Relaxed structures: Cd5HgS6

One point defect at a time was put into Cd5HgS6: Cd vacancy (site 3 of 5); Hg-on-Cd antisite (site 3 of 5); Hg-on-Cd antisite (site 4 of 5). The perfect cell has 36 atoms. Its lattice was held, and the atoms relaxed.

A neutral Cd vacancy (site 3 of 5) in Cd5HgS6 (P3m1), 36-atom cell, relaxed in r2SCAN (VASP):
{"group": "P31m", "cell": {"a": 7.23, "c": 20.355}, "sites": [["Cd", "1a", 0, 0, 0.6651], ["Cd", "1a", 0, 0, 0.9995], ["Cd", "2b", "1/3", "2/3", 0.0013], ["Cd", "2b", "1/3", "2/3", 0.3318], ["Cd", "2b", "1/3", "2/3", 0.6635], ["Cd", "3c", 0, 0.3236, 0.4957], ["Cd", "3c", 0, 0.3343, 0.8323], ["Hg", "3c", 0, 0.3309, 0.176], ["S", "1a", 0, 0, 0.1251], ["S", "1a", 0, 0, 0.452], ["S", "1a", 0, 0, 0.7915], ["S", "2b", "1/3", "2/3", 0.127], ["S", "2b", "1/3", "2/3", 0.4587], ["S", "2b", "1/3", "2/3", 0.7902], ["S", "3c", 0, 0.323, 0.2974], ["S", "3c", 0, 0.3323, 0.6233], ["S", "3c", 0, 0.3343, 0.9584]]}

A neutral Cd vacancy (site 3 of 5) in Cd5HgS6 (P3m1), 36-atom cell, relaxed in PBEsol (Quantum ESPRESSO):
{"group": "P31m", "cell": {"a": 7.166, "c": 20.189}, "sites": [["Cd", "1a", 0, 0, 0.0003], ["Cd", "1a", 0, 0, 0.6653], ["Cd", "2b", "1/3", "2/3", 0.0017], ["Cd", "2b", "1/3", "2/3", 0.3313], ["Cd", "2b", "1/3", "2/3", 0.6635], ["Cd", "3c", 0, 0.3224, 0.4955], ["Cd", "3c", 0, 0.3343, 0.8326], ["Hg", "3c", 0, 0.3315, 0.1759], ["S", "1a", 0, 0, 0.1258], ["S", "1a", 0, 0, 0.4499], ["S", "1a", 0, 0, 0.7915], ["S", "2b", "1/3", "2/3", 0.1274], ["S", "2b", "1/3", "2/3", 0.4585], ["S", "2b", "1/3", "2/3", 0.7902], ["S", "3c", 0, 0.3211, 0.2977], ["S", "3c", 0, 0.3321, 0.623], ["S", "3c", 0, 0.3342, 0.9587]]}

A neutral Hg-on-Cd antisite (site 3 of 5) in Cd5HgS6 (P3m1), 36-atom cell, relaxed in r2SCAN (VASP):
{"group": "P31m", "cell": {"a": 7.23, "c": 20.355}, "sites": [["Cd", "1a", 0, 0, 0.6665], ["Cd", "1a", 0, 0, 0.9987], ["Cd", "2b", "1/3", "2/3", 0.3342], ["Cd", "2b", "1/3", "2/3", 0.6669], ["Cd", "2b", "1/3", "2/3", 0.9985], ["Cd", "3c", 0, 0.3331, 0.8328], ["Cd", "3c", 0, 0.3343, 0.5007], ["Hg", "1a", 0, 0, 0.3345], ["Hg", "3c", 0, 0.3333, 0.1669], ["S", "1a", 0, 0, 0.1243], ["S", "1a", 0, 0, 0.4612], ["S", "1a", 0, 0, 0.792], ["S", "2b", "1/3", "2/3", 0.124], ["S", "2b", "1/3", "2/3", 0.4597], ["S", "2b", "1/3", "2/3", 0.7923], ["S", "3c", 0, 0.3332, 0.9582], ["S", "3c", 0, 0.3336, 0.6262], ["S", "3c", 0, 0.3353, 0.2931]]}

A neutral Hg-on-Cd antisite (site 3 of 5) in Cd5HgS6 (P3m1), 36-atom cell, relaxed in PBEsol (Quantum ESPRESSO):
{"group": "P31m", "cell": {"a": 7.166, "c": 20.189}, "sites": [["Cd", "1a", 0, 0, 0.6665], ["Cd", "1a", 0, 0, 0.999], ["Cd", "2b", "1/3", "2/3", 0.3342], ["Cd", "2b", "1/3", "2/3", 0.667], ["Cd", "2b", "1/3", "2/3", 0.9987], ["Cd", "3c", 0, 0.3331, 0.8329], ["Cd", "3c", 0, 0.3342, 0.5007], ["Hg", "1a", 0, 0, 0.3345], ["Hg", "3c", 0, 0.3334, 0.1668], ["S", "1a", 0, 0, 0.1245], ["S", "1a", 0, 0, 0.4609], ["S", "1a", 0, 0, 0.792], ["S", "2b", "1/3", "2/3", 0.1242], ["S", "2b", "1/3", "2/3", 0.4596], ["S", "2b", "1/3", "2/3", 0.7923], ["S", "3c", 0, 0.3332, 0.9582], ["S", "3c", 0, 0.3336, 0.6261], ["S", "3c", 0, 0.335, 0.293]]}

A neutral Hg-on-Cd antisite (site 4 of 5) in Cd5HgS6 (P3m1), 36-atom cell, relaxed in r2SCAN (VASP):
{"group": "P31m", "cell": {"a": 7.23, "c": 20.355}, "sites": [["Cd", "1a", 0, 0, 0.5003], ["Cd", "2b", "1/3", "2/3", 0.5001], ["Cd", "2b", "1/3", "2/3", 0.8331], ["Cd", "3c", 0, 0.6658, 0.9991], ["Cd", "3c", 0, 0.6668, 0.6662], ["Cd", "3c", 0, 0.667, 0.334], ["Hg", "1a", 0, 0, 0.167], ["Hg", "1a", 0, 0, 0.8332], ["Hg", "2b", "1/3", "2/3", 0.1677], ["S", "1a", 0, 0, 0.2935], ["S", "1a", 0, 0, 0.6257], ["S", "1a", 0, 0, 0.9597], ["S", "2b", "1/3", "2/3", 0.2939], ["S", "2b", "1/3", "2/3", 0.6256], ["S", "2b", "1/3", "2/3", 0.9583], ["S", "3c", 0, 0.6644, 0.7916], ["S", "3c", 0, 0.6663, 0.1246], ["S", "3c", 0, 0.6668, 0.4595]]}

A neutral Hg-on-Cd antisite (site 4 of 5) in Cd5HgS6 (P3m1), 36-atom cell, relaxed in PBEsol (Quantum ESPRESSO):
{"group": "P31m", "cell": {"a": 7.166, "c": 20.189}, "sites": [["Cd", "1a", 0, 0, 0.5003], ["Cd", "2b", "1/3", "2/3", 0.5001], ["Cd", "2b", "1/3", "2/3", 0.8332], ["Cd", "3c", 0, 0.666, 0.9993], ["Cd", "3c", 0, 0.6667, 0.6663], ["Cd", "3c", 0, 0.6669, 0.334], ["Hg", "1a", 0, 0, 0.1671], ["Hg", "1a", 0, 0, 0.8331], ["Hg", "2b", "1/3", "2/3", 0.1676], ["S", "1a", 0, 0, 0.2933], ["S", "1a", 0, 0, 0.6257], ["S", "1a", 0, 0, 0.9595], ["S", "2b", "1/3", "2/3", 0.2937], ["S", "2b", "1/3", "2/3", 0.6255], ["S", "2b", "1/3", "2/3", 0.9584], ["S", "3c", 0, 0.6646, 0.7916], ["S", "3c", 0, 0.6664, 0.1247], ["S", "3c", 0, 0.6668, 0.4595]]}
